KFeAlH6 (P312)

This crystal was modelled from KOsAlH6 (P312) by replacing Os by Fe.

VASP relaxed the cell in HSE06, with PBE PAW potentials (H, Al, K_sv, Fe), a 520 eV cutoff, Gaussian smearing of 0.02 eV, 25% exact exchange screened at 0.2 1/Å, and energies, forces and stresses corrected to twice the k-points along each axis by r2SCAN's change. That geometry also served for G0W0@r2SCAN (VASP). A copy was also relaxed with r2SCAN (VASP).

Computing times, on virtual CPUs of a shared AMD EPYC server
Method | k-points | One run
HSE06 (VASP) | 4×4×3 | not given
r2SCAN (VASP) | 6×6×4 | not given
MS2 (GPAW) | 6×6×4 | 90 s on 2 CPUs
TASK (VASP) | 6×6×4 | not given
HSEsol (VASP) | 4×4×3 | not given
G0W0@r2SCAN (VASP) | 6×6×4 | not given
evGW0@PBEsol (VASP) | 3×3×2 | not given
RPA@r2SCAN (VASP) | n/a | not given
PBEsol+DMFT (w2dynamics) | 12×12×8 | not given
One run is the wall time to compute the 9-atom cell from scratch, at fixed geometry with those k-points, plus any analysis of its bands, orbitals and charges, which differs between methods. Semilocal runs correct the energies, forces and stresses of HSE06 (VASP) and HSEsol (VASP) for a coarse k-mesh, and a single run's time leaves them out. The RPA's time for a cell covers about twenty starts of its program, on the primitive cell and several k-meshes, which count as one run. DMFT's k-points and times are for primitive cells, which can have fewer atoms, and one run covers its bands and all the iterations of its loop.

The G0W0@r2SCAN gap is rough, as its basis and k-mesh aren't fully converged. The properties listed below are for a state with no moment on Fe. The HSE06 k-mesh is coarse, which can put its gap about 0.05 eV off.

Property | Method and value
Band gap (eV) | HSE06 gives 3.55, G0W0@r2SCAN gives 2.72, r2SCAN gives 1.73
Formation energy (eV/atom) | HSE06 gives −0.196, r2SCAN gives −0.226
Volume per atom (Å³) | HSE06 gives 10.47, r2SCAN gives 10.35
Harmonic-mean electron mass (m_e) | HSE06 gives 1.489, r2SCAN gives 1.439

In HSE06 the gap is nearly direct. The self-consistent evGW0@PBEsol in the program VASP gives a band gap of 2.38 eV. Dynamical mean-field theory (PBEsol+DMFT in w2dynamics; U = 6.6 eV and J = 0.82 eV on Fe d) describes the paramagnet at 600 K. Such results depend on U and J, and a gap is typically 0.6 eV off. The paramagnet is an insulator, whose states are 90% Fe d just below the gap and 55% just above. It has a gap of about 1.2 eV and no large unscreened d moment.

At 0 K, PBEsol in the program VASP finds no imaginary vibration at the zone centre. The RPA's numerical error is about 5 meV per atom in a crystal with a clear gap and 15 in one without, or at times three times that, so it doesn't resolve smaller differences. Its formation energies count from magnetic elements whose own energies can be 0.1 to 0.2 eV per atom off. In RPA@r2SCAN (VASP), at the HSE06 geometry, this crystal's formation energy from the elements is −0.193 eV/atom.

{"space_group": "P312 (No. 149)", "abc_angstrom": [4.316, 4.316, 5.843], "angles": [90, 90, 120], "sites": [["H", "6l", 0.0338, 0.383, 0.3316], ["Al", "1f", 0.6667, 0.3333, 0.5], ["K", "1a", 0, 0, 0], ["Fe", "1d", 0.3333, 0.6667, 0.5]]}

K has 6 H at 2.50 Å; Al has 6 H at 1.78 Å; Fe has 6 H at 1.60 Å.